Relaxed structures: InGa3As2Sb2

One point defect at a time was put into InGa3As2Sb2: In-on-As antisite; In vacancy. The perfect cell has 32 atoms. Its lattice was held, and the atoms relaxed.

A neutral In-on-As antisite in InGa3As2Sb2 (C2), 32-atom cell, relaxed in r2SCAN:
32
Lattice="-2.7089 -6.011 5.3759 -2.7089 6.011 5.3759 -8.0064 0 -10.6917" pbc="T T T"
Ga -6.825 0.042 -6.649
As -8.63 1.629 -6.076
In -10.668 0.182 -5.262
In -6.177 -1.392 -4.577
Ga -8.084 -3.117 -4.177
Ga -7.954 3.008 -4.129
Sb -10.044 4.423 -3.289
Sb -10.056 -1.608 -3.212
Ga -12.049 2.844 -2.637
Ga -5.206 -0.141 -2.536
Sb -7.411 -4.586 -2.077
Sb -7.354 1.408 -2.076
Ga -9.432 -0.019 -1.184
As -11.366 1.473 -0.709
As -4.588 -1.427 -0.569
In -6.729 -2.858 0.019
In -6.629 3.134 0.026
As -8.813 -1.434 0.747
As -2.1 1.579 0.724
Ga -3.923 0.001 1.325
Sb -6.033 1.406 2.136
Sb -6.001 -4.51 2.154
Ga -8.079 -0.145 2.709
Ga -1.429 2.908 2.679
Sb -3.486 4.432 3.22
Sb -3.292 -1.555 3.359
Ga -5.378 -2.95 4.188
Ga -5.489 2.998 4.192
As -7.282 -1.423 4.664
In -2.777 -5.916 5.31
As -4.802 1.568 6.094
Ga -6.699 0.045 6.574

A neutral In-on-As antisite in InGa3As2Sb2 (C2), 32-atom cell, relaxed in PBEsol:
32
Lattice="-2.6926 -5.9998 5.3599 -2.6926 5.9998 5.3599 -7.9868 0 -10.6741" pbc="T T T"
Ga -6.807 0.039 -6.639
As -8.6 1.631 -6.072
In -10.623 0.182 -5.254
In -6.164 -1.379 -4.568
Ga -8.05 -3.118 -4.181
Ga -7.924 3.001 -4.126
Sb -10.006 4.417 -3.293
Sb -10.011 -1.609 -3.213
Ga -12.004 2.837 -2.644
Ga -5.184 -0.144 -2.535
Sb -7.386 -4.577 -2.079
Sb -7.319 1.406 -2.079
Ga -9.388 -0.019 -1.194
As -11.322 1.464 -0.724
As -4.573 -1.425 -0.567
In -6.707 -2.854 0.01
In -6.623 3.128 0.024
As -8.777 -1.429 0.736
As -2.089 1.576 0.719
Ga -3.904 0.001 1.324
Sb -5.975 -4.493 2.143
Sb -6.009 1.404 2.123
Ga -8.046 -0.148 2.696
Ga -1.424 2.906 2.669
Sb -3.479 4.427 3.199
Sb -3.271 -1.549 3.355
Ga -5.355 -2.94 4.176
Ga -5.467 2.988 4.175
As -7.261 -1.423 4.648
In -2.763 -5.912 5.288
As -4.773 1.565 6.071
Ga -6.671 0.05 6.543

A neutral In vacancy in InGa3As2Sb2 (C2), 32-atom cell, relaxed in r2SCAN:
{"group": "C2", "cell": {"a": 12.04, "b": 12.022, "c": 13.357, "beta": 116.43}, "sites": [["As", "4c", 0.1862, 0.8716, 0.6186], ["As", "4c", 0.1913, 0.6305, 0.1393], ["As", "4c", 0.1964, 0.1332, 0.1276], ["As", "4c", 0.1987, 0.3774, 0.6284], ["Ga", "4c", 0.1269, 0.7508, 0.2619], ["Ga", "4c", 0.1372, 0.5033, 0.7435], ["Ga", "4c", 0.1408, 0.2541, 0.2527], ["Ga", "4c", 0.142, 0.996, 0.7433], ["Ga", "4c", 0.2467, 0.487, 0.4969], ["Ga", "4c", 0.2484, 0.7378, 0.007], ["In", "2a", 0, 0.0126, 0], ["In", "2a", 0, 0.5112, 0], ["In", "2b", 0, 0.2579, 0.5], ["Sb", "4c", 0.0532, 0.6269, 0.4002], ["Sb", "4c", 0.0657, 0.3719, 0.8667], ["Sb", "4c", 0.0663, 0.1162, 0.3686], ["Sb", "4c", 0.07, 0.8713, 0.8701]]}

A neutral In vacancy in InGa3As2Sb2 (C2), 32-atom cell, relaxed in PBEsol:
{"group": "C2", "cell": {"a": 11.996, "b": 12.0, "c": 13.331, "beta": 116.52}, "sites": [["As", "4c", 0.1797, 0.8676, 0.6135], ["As", "4c", 0.1918, 0.6297, 0.1407], ["As", "4c", 0.197, 0.1334, 0.1278], ["As", "4c", 0.1981, 0.3785, 0.6276], ["Ga", "4c", 0.1272, 0.7508, 0.2625], ["Ga", "4c", 0.1352, 0.5045, 0.742], ["Ga", "4c", 0.1417, 0.9941, 0.7418], ["Ga", "4c", 0.1429, 0.2544, 0.2539], ["Ga", "4c", 0.2446, 0.4876, 0.494], ["Ga", "4c", 0.2493, 0.7372, 0.0086], ["In", "2a", 0, 0.0128, 0], ["In", "2a", 0, 0.5108, 0], ["In", "2b", 0, 0.2573, 0.5], ["Sb", "4c", 0.0528, 0.6316, 0.4029], ["Sb", "4c", 0.0644, 0.3722, 0.8652], ["Sb", "4c", 0.067, 0.1157, 0.3686], ["Sb", "4c", 0.0703, 0.8712, 0.8704]]}
